Relaxed structures: Cs2TiClBr5

In Cs2TiClBr5, every Ti atom was replaced by Cr, Zr, Sn or Hf. Each began in the structure of Cs2TiClBr5, and the atoms and the lattice relaxed within its symmetry.

Cs2TiClBr5 (I4mm), relaxed in PBEsol (VASP):
{"group": "I4mm", "cell": {"a": 7.463, "c": 10.597}, "sites": [["Br", "2a", 0, 0, 0.4851], ["Br", "8c", 0.2377, 0.2377, 0.2501], ["Cl", "2a", 0, 0, 0.0287], ["Cs", "4b", 0, 0.5, 0.0001], ["Ti", "2a", 0, 0, 0.2475]]}

Cs2TiClBr5 (I4mm), relaxed in vdW-DF-cx (SIESTA):
{"group": "I4mm", "cell": {"a": 7.415, "c": 10.553}, "sites": [["Br", "2a", 0, 0, 0.4876], ["Br", "8c", 0.241, 0.241, 0.2502], ["Cl", "2a", 0, 0, 0.0257], ["Cs", "4b", 0, 0.5, 0.0002], ["Ti", "2a", 0, 0, 0.2472]]}

Cs2CrClBr5 (I4mm), spin-polarized, relaxed in PBEsol (VASP):
{"group": "I4mm", "cell": {"a": 7.233, "c": 10.865}, "sites": [["Br", "2a", 0, 0, 0.4752], ["Br", "8c", 0.2397, 0.2397, 0.25], ["Cl", "2a", 0, 0, 0.0378], ["Cr", "2a", 0, 0, 0.248], ["Cs", "4b", 0, 0.5, 0.0005]]}

Cs2CrClBr5 (I4mm), spin-polarized, relaxed in vdW-DF-cx (SIESTA):
{"group": "I4mm", "cell": {"a": 7.2, "c": 10.783}, "sites": [["Br", "2a", 0, 0, 0.4789], ["Br", "8c", 0.2433, 0.2433, 0.2501], ["Cl", "2a", 0, 0, 0.0338], ["Cr", "2a", 0, 0, 0.2475], ["Cs", "4b", 0, 0.5, 0.0005]]}

Cs2ZrClBr5 (I4mm), relaxed in PBEsol (VASP):
{"group": "I4mm", "cell": {"a": 7.602, "c": 10.731}, "sites": [["Br", "2a", 0, 0, 0.493], ["Br", "8c", 0.244, 0.244, 0.2501], ["Cl", "2a", 0, 0, 0.0203], ["Cs", "4b", 0, 0.5, 0.4999], ["Zr", "2a", 0, 0, 0.2481]]}

Cs2ZrClBr5 (I4mm), relaxed in vdW-DF-cx (SIESTA):
{"group": "I4mm", "cell": {"a": 7.549, "c": 10.682}, "sites": [["Br", "2a", 0, 0, 0.4948], ["Br", "8c", 0.2465, 0.2465, 0.2504], ["Cl", "2a", 0, 0, 0.0175], ["Cs", "4b", 0, 0.5, 0.0001], ["Zr", "2a", 0, 0, 0.2478]]}

Cs2SnClBr5 (I4mm), relaxed in r2SCAN (VASP):
{"group": "I4mm", "cell": {"a": 7.703, "c": 10.931}, "sites": [["Br", "2a", 0, 0, 0.4903], ["Br", "8c", 0.2411, 0.2411, 0.2495], ["Cl", "2a", 0, 0, 0.0238], ["Cs", "4b", 0, 0.5, 0.0001], ["Sn", "2a", 0, 0, 0.2493]]}

Cs2SnClBr5 (I4mm), relaxed in vdW-DF-cx (SIESTA):
{"group": "I4mm", "cell": {"a": 7.553, "c": 10.757}, "sites": [["Br", "2a", 0, 0, 0.4972], ["Br", "8c", 0.2487, 0.2487, 0.2497], ["Cl", "2a", 0, 0, 0.0159], ["Cs", "4b", 0, 0.5, 0.0002], ["Sn", "2a", 0, 0, 0.2494]]}

Cs2HfClBr5 (I4mm), relaxed in r2SCAN (VASP):
{"group": "I4mm", "cell": {"a": 7.705, "c": 10.881}, "sites": [["Br", "2a", 0, 0, 0.489], ["Br", "8c", 0.2399, 0.2399, 0.25], ["Cl", "2a", 0, 0, 0.0247], ["Cs", "4b", 0, 0.5, 0], ["Hf", "2a", 0, 0, 0.2481]]}

Cs2HfClBr5 (I4mm), relaxed in PBEsol (VASP):
{"group": "I4mm", "cell": {"a": 7.589, "c": 10.716}, "sites": [["Br", "2a", 0, 0, 0.4914], ["Br", "8c", 0.2423, 0.2423, 0.25], ["Cl", "2a", 0, 0, 0.0222], ["Cs", "4b", 0, 0.5, 0.4999], ["Hf", "2a", 0, 0, 0.2481]]}

Cs2HfClBr5 (I4mm), relaxed in vdW-DF-cx (SIESTA):
{"group": "I4mm", "cell": {"a": 7.535, "c": 10.666}, "sites": [["Br", "2a", 0, 0, 0.4934], ["Br", "8c", 0.2451, 0.2451, 0.2502], ["Cl", "2a", 0, 0, 0.0194], ["Cs", "4b", 0, 0.5, 0], ["Hf", "2a", 0, 0, 0.2479]]}

Cs2HfClBr5 (I4mm), held on the lattice of Cs2TiClBr5, relaxed in r2SCAN (VASP):
{"group": "I4mm", "cell": {"a": 7.592, "c": 10.769}, "sites": [["Br", "2a", 0, 0, 0.491], ["Br", "8c", 0.243, 0.243, 0.2501], ["Cl", "2a", 0, 0, 0.0223], ["Cs", "4b", 0, 0.5, 0], ["Hf", "2a", 0, 0, 0.248]]}

Cs2HfClBr5 (I4mm), held on the lattice of Cs2TiClBr5, relaxed in PBEsol (VASP):
{"group": "I4mm", "cell": {"a": 7.464, "c": 10.598}, "sites": [["Br", "2a", 0, 0, 0.4936], ["Br", "8c", 0.2458, 0.2458, 0.2502], ["Cl", "2a", 0, 0, 0.0196], ["Cs", "4b", 0, 0.5, 0.4999], ["Hf", "2a", 0, 0, 0.2479]]}

Cs2HfClBr5 (I4mm), held on the lattice of Cs2TiClBr5, relaxed in vdW-DF-cx (SIESTA):
{"group": "I4mm", "cell": {"a": 7.416, "c": 10.55}, "sites": [["Br", "2a", 0, 0, 0.4954], ["Br", "8c", 0.2483, 0.2483, 0.2504], ["Cl", "2a", 0, 0, 0.0167], ["Cs", "4b", 0, 0.5, 0.0001], ["Hf", "2a", 0, 0, 0.2477]]}
